Relaxed structures: CdHg3Te4

In CdHg3Te4 at 0.5 GPa, every Te atom was replaced by S or Se. Each began in the structure of CdHg3Te4, and the atoms and the lattice relaxed at 0.5 GPa within its symmetry.

CdHg3Te4 (R3m), at 0.5 GPa, relaxed in GAM (VASP):
{"group": "R3m", "cell": {"a": 4.784, "c": 46.755}, "sites": [["Cd", "3a", 0, 0, 0.2499], ["Hg", "3a", 0, 0, 0.5002], ["Hg", "3a", 0, 0, 0.7499], ["Hg", "3a", 0, 0, 0.9998], ["Te", "3a", 0, 0, 0.0624], ["Te", "3a", 0, 0, 0.3123], ["Te", "3a", 0, 0, 0.563], ["Te", "3a", 0, 0, 0.8126]]}

CdHg3Te4 (R3m), at 0.5 GPa, relaxed in LDA (CP2K):
{"group": "R3m", "cell": {"a": 4.563, "c": 44.59}, "sites": [["Cd", "3a", 0, 0, 0.7501], ["Hg", "3a", 0, 0, 0.0002], ["Hg", "3a", 0, 0, 0.2501], ["Hg", "3a", 0, 0, 0.4999], ["Te", "3a", 0, 0, 0.1874], ["Te", "3a", 0, 0, 0.4372], ["Te", "3a", 0, 0, 0.6876], ["Te", "3a", 0, 0, 0.9376]]}

CdHg3S4 (R3m), at 0.5 GPa, relaxed in r2SCAN (our DFT code):
{"group": "R3m", "cell": {"a": 4.174, "c": 40.819}, "sites": [["Cd", "3a", 0, 0, 0.7503], ["Hg", "3a", 0, 0, 0.0003], ["Hg", "3a", 0, 0, 0.25], ["Hg", "3a", 0, 0, 0.4996], ["S", "3a", 0, 0, 0.1873], ["S", "3a", 0, 0, 0.4368], ["S", "3a", 0, 0, 0.688], ["S", "3a", 0, 0, 0.9377]]}

CdHg3S4 (R3m), at 0.5 GPa, relaxed in PBEsol (our DFT code):
{"group": "R3m", "cell": {"a": 4.138, "c": 40.454}, "sites": [["Cd", "3a", 0, 0, 0.7502], ["Hg", "3a", 0, 0, 0.0004], ["Hg", "3a", 0, 0, 0.2501], ["Hg", "3a", 0, 0, 0.4996], ["S", "3a", 0, 0, 0.1873], ["S", "3a", 0, 0, 0.4368], ["S", "3a", 0, 0, 0.6879], ["S", "3a", 0, 0, 0.9377]]}

CdHg3S4 (R3m), at 0.5 GPa, relaxed in HSE06 (our DFT code):
{"group": "R3m", "cell": {"a": 4.172, "c": 40.821}, "sites": [["Cd", "3a", 0, 0, 0.7502], ["Hg", "3a", 0, 0, 0.0002], ["Hg", "3a", 0, 0, 0.25], ["Hg", "3a", 0, 0, 0.4997], ["S", "3a", 0, 0, 0.1874], ["S", "3a", 0, 0, 0.437], ["S", "3a", 0, 0, 0.6878], ["S", "3a", 0, 0, 0.9376]]}

CdHg3Se4 (R3m), at 0.5 GPa, relaxed in r2SCAN (our DFT code):
{"group": "R3m", "cell": {"a": 4.353, "c": 42.556}, "sites": [["Cd", "3a", 0, 0, 0.7503], ["Hg", "3a", 0, 0, 0.0003], ["Hg", "3a", 0, 0, 0.2501], ["Hg", "3a", 0, 0, 0.4996], ["Se", "3a", 0, 0, 0.1873], ["Se", "3a", 0, 0, 0.4368], ["Se", "3a", 0, 0, 0.6879], ["Se", "3a", 0, 0, 0.9377]]}

CdHg3Se4 (R3m), at 0.5 GPa, relaxed in PBEsol (our DFT code):
{"group": "R3m", "cell": {"a": 4.318, "c": 42.203}, "sites": [["Cd", "3a", 0, 0, 0.2498], ["Hg", "3a", 0, 0, 0.5004], ["Hg", "3a", 0, 0, 0.7499], ["Hg", "3a", 0, 0, 0.9997], ["Se", "3a", 0, 0, 0.0623], ["Se", "3a", 0, 0, 0.3121], ["Se", "3a", 0, 0, 0.5632], ["Se", "3a", 0, 0, 0.8126]]}

CdHg3Se4 (R3m), at 0.5 GPa, relaxed in GAM (VASP):
{"group": "R3m", "cell": {"a": 4.494, "c": 43.962}, "sites": [["Cd", "3a", 0, 0, 0.7503], ["Hg", "3a", 0, 0, 0.0004], ["Hg", "3a", 0, 0, 0.25], ["Hg", "3a", 0, 0, 0.4994], ["Se", "3a", 0, 0, 0.1873], ["Se", "3a", 0, 0, 0.4366], ["Se", "3a", 0, 0, 0.6881], ["Se", "3a", 0, 0, 0.9377]]}

CdHg3Se4 (R3m), at 0.5 GPa, relaxed in HSE06 (our DFT code):
{"group": "R3m", "cell": {"a": 4.35, "c": 42.561}, "sites": [["Cd", "3a", 0, 0, 0.2498], ["Hg", "3a", 0, 0, 0.5002], ["Hg", "3a", 0, 0, 0.7499], ["Hg", "3a", 0, 0, 0.9998], ["Se", "3a", 0, 0, 0.0624], ["Se", "3a", 0, 0, 0.3122], ["Se", "3a", 0, 0, 0.563], ["Se", "3a", 0, 0, 0.8126]]}

CdHg3Se4 (R3m), at 0.5 GPa, relaxed in HISS (our DFT code):
{"group": "R3m", "cell": {"a": 4.32, "c": 42.279}, "sites": [["Cd", "3a", 0, 0, 0.2498], ["Hg", "3a", 0, 0, 0.5002], ["Hg", "3a", 0, 0, 0.7499], ["Hg", "3a", 0, 0, 0.9999], ["Se", "3a", 0, 0, 0.0624], ["Se", "3a", 0, 0, 0.3123], ["Se", "3a", 0, 0, 0.5629], ["Se", "3a", 0, 0, 0.8126]]}

CdHg3Se4 (R3m), at 0.5 GPa, relaxed in LDA (CP2K):
{"group": "R3m", "cell": {"a": 4.285, "c": 41.88}, "sites": [["Cd", "3a", 0, 0, 0.2498], ["Hg", "3a", 0, 0, 0.5003], ["Hg", "3a", 0, 0, 0.7499], ["Hg", "3a", 0, 0, 0.9997], ["Se", "3a", 0, 0, 0.0623], ["Se", "3a", 0, 0, 0.3122], ["Se", "3a", 0, 0, 0.5631], ["Se", "3a", 0, 0, 0.8126]]}
